Relaxed structures: Mo3Sn

The amount of La in Mo3Sn was varied, by putting it in place of one Mo atom in cells of 32, 16 and 8 atoms. In each cell the atoms and the lattice relaxed.

La substituting for Mo in Mo3Sn (Pm-3n), 4.17% La, relaxed in r2SCAN (our DFT code):
{"group": "I-4m2", "cell": {"a": 10.307, "c": 10.231}, "sites": [["La", "2a", 0, 0, 0], ["Mo", "2b", 0, 0, 0.5], ["Mo", "2c", 0, 0.5, 0.25], ["Mo", "2d", 0, 0.5, 0.75], ["Mo", "4e", 0, 0, 0.2561], ["Mo", "4f", 0, 0.5, 0.5028], ["Mo", "16j", 0.1267, 0.2495, 0.3774], ["Mo", "16j", 0.1269, 0.2559, 0.8728], ["Sn", "8i", 0, 0.2491, 0.6252], ["Sn", "8i", 0, 0.2578, 0.1296]]}

La substituting for Mo in Mo3Sn (Pm-3n), 4.17% La, relaxed in PBEsol (our DFT code):
{"group": "I-4m2", "cell": {"a": 10.236, "c": 10.174}, "sites": [["La", "2a", 0, 0, 0], ["Mo", "2b", 0, 0, 0.5], ["Mo", "2c", 0, 0.5, 0.25], ["Mo", "2d", 0, 0.5, 0.75], ["Mo", "4e", 0, 0, 0.2553], ["Mo", "4f", 0, 0.5, 0.5026], ["Mo", "16j", 0.1263, 0.2496, 0.3773], ["Mo", "16j", 0.1264, 0.2555, 0.8728], ["Sn", "8i", 0, 0.2491, 0.6251], ["Sn", "8i", 0, 0.2575, 0.1295]]}

La substituting for Mo in Mo3Sn (Pm-3n), 4.17% La, relaxed in r2SCAN+D3(BJ)-ATM (our DFT code):
{"group": "I-4m2", "cell": {"a": 10.277, "c": 10.204}, "sites": [["La", "2a", 0, 0, 0], ["Mo", "2b", 0, 0, 0.5], ["Mo", "2c", 0, 0.5, 0.25], ["Mo", "2d", 0, 0.5, 0.75], ["Mo", "4e", 0, 0, 0.2557], ["Mo", "4f", 0, 0.5, 0.5027], ["Mo", "16j", 0.1264, 0.2494, 0.3774], ["Mo", "16j", 0.1266, 0.2557, 0.8729], ["Sn", "8i", 0, 0.2492, 0.6252], ["Sn", "8i", 0, 0.2578, 0.1296]]}

La substituting for Mo in Mo3Sn (Pm-3n), 4.17% La, relaxed in HSE06 (our DFT code):
{"group": "I-4m2", "cell": {"a": 10.256, "c": 10.17}, "sites": [["La", "2a", 0, 0, 0], ["Mo", "2b", 0, 0, 0.5], ["Mo", "2c", 0, 0.5, 0.25], ["Mo", "2d", 0, 0.5, 0.75], ["Mo", "4e", 0, 0, 0.2567], ["Mo", "4f", 0, 0.5, 0.5027], ["Mo", "16j", 0.1273, 0.2495, 0.3773], ["Mo", "16j", 0.1276, 0.2559, 0.873], ["Sn", "8i", 0, 0.2492, 0.6253], ["Sn", "8i", 0, 0.2576, 0.1295]]}

La substituting for Mo in Mo3Sn (Pm-3n), 4.17% La, relaxed in HSEsol (our DFT code):
{"group": "I-4m2", "cell": {"a": 10.187, "c": 10.106}, "sites": [["La", "2a", 0, 0, 0], ["Mo", "2b", 0, 0, 0.5], ["Mo", "2c", 0, 0.5, 0.25], ["Mo", "2d", 0, 0.5, 0.75], ["Mo", "4e", 0, 0, 0.2563], ["Mo", "4f", 0, 0.5, 0.5027], ["Mo", "16j", 0.1271, 0.2495, 0.3773], ["Mo", "16j", 0.1274, 0.2558, 0.873], ["Sn", "8i", 0, 0.2492, 0.6252], ["Sn", "8i", 0, 0.2575, 0.1295]]}

La substituting for Mo in Mo3Sn (Pm-3n), 8.33% La, relaxed in r2SCAN (our DFT code):
{"group": "I-42m", "cell": {"a": 7.385, "c": 10.248}, "sites": [["La", "2a", 0, 0, 0], ["Mo", "2b", 0, 0, 0.5], ["Mo", "4e", 0, 0, 0.2549], ["Mo", "16j", 0.1162, 0.3731, 0.3761], ["Sn", "8i", 0.2438, 0.2438, 0.6304]]}

La substituting for Mo in Mo3Sn (Pm-3n), 8.33% La, relaxed in PBEsol (our DFT code):
{"group": "I-42m", "cell": {"a": 7.325, "c": 10.196}, "sites": [["La", "2a", 0, 0, 0], ["Mo", "2b", 0, 0, 0.5], ["Mo", "4e", 0, 0, 0.254], ["Mo", "16j", 0.1172, 0.3727, 0.376], ["Sn", "8i", 0.2439, 0.2439, 0.6303]]}

La substituting for Mo in Mo3Sn (Pm-3n), 8.33% La, relaxed in r2SCAN+D3(BJ)-ATM (our DFT code):
{"group": "I-42m", "cell": {"a": 7.362, "c": 10.22}, "sites": [["La", "2a", 0, 0, 0], ["Mo", "2b", 0, 0, 0.5], ["Mo", "4e", 0, 0, 0.2546], ["Mo", "16j", 0.1164, 0.3729, 0.376], ["Sn", "8i", 0.2438, 0.2438, 0.6303]]}

La substituting for Mo in Mo3Sn (Pm-3n), 8.33% La, relaxed in HSE06 (our DFT code):
{"group": "I-42m", "cell": {"a": 7.346, "c": 10.198}, "sites": [["La", "2a", 0, 0, 0], ["Mo", "2b", 0, 0, 0.5], ["Mo", "4e", 0, 0, 0.2559], ["Mo", "16j", 0.1158, 0.3736, 0.3763], ["Sn", "8i", 0.2441, 0.2441, 0.6304]]}

La substituting for Mo in Mo3Sn (Pm-3n), 8.33% La, relaxed in HSEsol (our DFT code):
{"group": "I-42m", "cell": {"a": 7.295, "c": 10.129}, "sites": [["La", "2a", 0, 0, 0], ["Mo", "2b", 0, 0, 0.5], ["Mo", "4e", 0, 0, 0.2552], ["Mo", "16j", 0.1163, 0.3735, 0.376], ["Sn", "8i", 0.244, 0.244, 0.6302]]}

La substituting for Mo in Mo3Sn (Pm-3n), 16.7% La, relaxed in r2SCAN (our DFT code):
{"group": "P-4m2", "cell": {"a": 5.403, "c": 5.142}, "sites": [["La", "1a", 0, 0, 0], ["Mo", "1d", 0, 0, 0.5], ["Mo", "4k", 0.2774, 0.5, 0.7551], ["Sn", "2g", 0, 0.5, 0.2781]]}

La substituting for Mo in Mo3Sn (Pm-3n), 16.7% La, relaxed in PBEsol (our DFT code):
{"group": "P-4m2", "cell": {"a": 5.332, "c": 5.124}, "sites": [["La", "1a", 0, 0, 0], ["Mo", "1d", 0, 0, 0.5], ["Mo", "4k", 0.2722, 0.5, 0.7525], ["Sn", "2g", 0, 0.5, 0.2752]]}

La substituting for Mo in Mo3Sn (Pm-3n), 16.7% La, relaxed in LDA (GPAW):
{"group": "P-4m2", "cell": {"a": 5.291, "c": 5.088}, "sites": [["La", "1a", 0, 0, 0], ["Mo", "1d", 0, 0, 0.5], ["Mo", "4k", 0.2718, 0.5, 0.7522], ["Sn", "2g", 0, 0.5, 0.2758]]}

La substituting for Mo in Mo3Sn (Pm-3n), 16.7% La, relaxed in r2SCAN+D3(BJ)-ATM (our DFT code):
{"group": "P-4m2", "cell": {"a": 5.385, "c": 5.123}, "sites": [["La", "1a", 0, 0, 0], ["Mo", "1d", 0, 0, 0.5], ["Mo", "4k", 0.2763, 0.5, 0.7545], ["Sn", "2g", 0, 0.5, 0.2768]]}

La substituting for Mo in Mo3Sn (Pm-3n), 16.7% La, relaxed in HSE06 (our DFT code):
{"group": "P-4m2", "cell": {"a": 5.384, "c": 5.115}, "sites": [["La", "1a", 0, 0, 0], ["Mo", "1d", 0, 0, 0.5], ["Mo", "4k", 0.2795, 0.5, 0.7577], ["Sn", "2g", 0, 0.5, 0.2802]]}

La substituting for Mo in Mo3Sn (Pm-3n), 16.7% La, relaxed in HSEsol (our DFT code):
{"group": "P-4m2", "cell": {"a": 5.334, "c": 5.083}, "sites": [["La", "1a", 0, 0, 0], ["Mo", "1d", 0, 0, 0.5], ["Mo", "4k", 0.2771, 0.5, 0.7558], ["Sn", "2g", 0, 0.5, 0.278]]}
